Computed properties of Mg2Al2Se3Te2 (P-3m1)

The starting structure is a calculated one, made by putting other elements into a structure from the Materials Project or the Crystallography Open Database and relaxing it with the learned potential PET-OMat.

The geometry is from HSE06+D3 (VASP, 370 eV cutoff) under symmetry constraints. Values from r2SCAN+D3(BJ) (our DFT code) and the machine-learned potential MACE-MPA-0+D3(BJ) follow a separate relaxation.

Computing times, on virtual CPUs of a shared AMD EPYC server
Method | k-points | One run
HSE06+D3 (VASP) | 5×5×2 | not given
r2SCAN+D3(BJ) (our DFT code) | 7×7×2 | 38 s on 1 CPU
r2SCAN+D4 (VASP) | 7×7×2 | not given
HISS (our DFT code) | 4×4×1 | 48 s on 1 CPU
MACE-MPA-0+D3(BJ) | n/a | under 1 s on 1 CPU
One run is the wall time to compute the 9-atom cell from scratch, at fixed geometry with those k-points, plus any analysis of its bands, orbitals and charges, which differs between methods. Semilocal runs correct the energies, forces and stresses of HSE06+D3 (VASP) and HISS (our DFT code) for a coarse k-mesh, and a single run's time leaves them out.

Spin-orbit coupling is left out of the properties listed below, though the crystal holds Te. HSE06+D3 (VASP): In tests on layered crystals, this functional mostly had a layer's own lattice within 1%, but put the layers 2 to 3% too far apart.

The crystal is trigonal (P-3m1). Its primitive cell in POSCAR format:
Mg2Al2Se3Te2
1.0
4.026 0 0
-2.013 3.4866 0
0 0 16.62
Mg Al Se Te
2 2 3 2
Direct
0.3333 0.6667 0.0935
0.6667 0.3333 0.9065
0.3333 0.6667 0.6882
0.6667 0.3333 0.3118
0 0 0
0.3333 0.6667 0.8261
0.6667 0.3333 0.1739
0.3333 0.6667 0.3874
0.6667 0.3333 0.6126

At 0 K, rVV10 in our DFT code finds no imaginary vibration at the zone centre.

Band gap (eV): HSE06+D3 gives 2.63, r2SCAN+D3(BJ) gives 2.25
Formation energy (eV/atom): r2SCAN+D3(BJ) gives −1.045, MACE-MPA-0+D3(BJ) gives −0.894
Volume per atom (Å³): HSE06+D3 gives 25.92, r2SCAN+D3(BJ) gives 25.85, MACE-MPA-0+D3(BJ) gives 25.84
Bulk modulus (GPa): MACE-MPA-0+D3(BJ) gives 37
Harmonic-mean electron mass (m_e): HSE06+D3 gives 0.307, r2SCAN+D3(BJ) gives 0.319

In HSE06+D3 the gap is indirect; the valence edge is mainly Se p.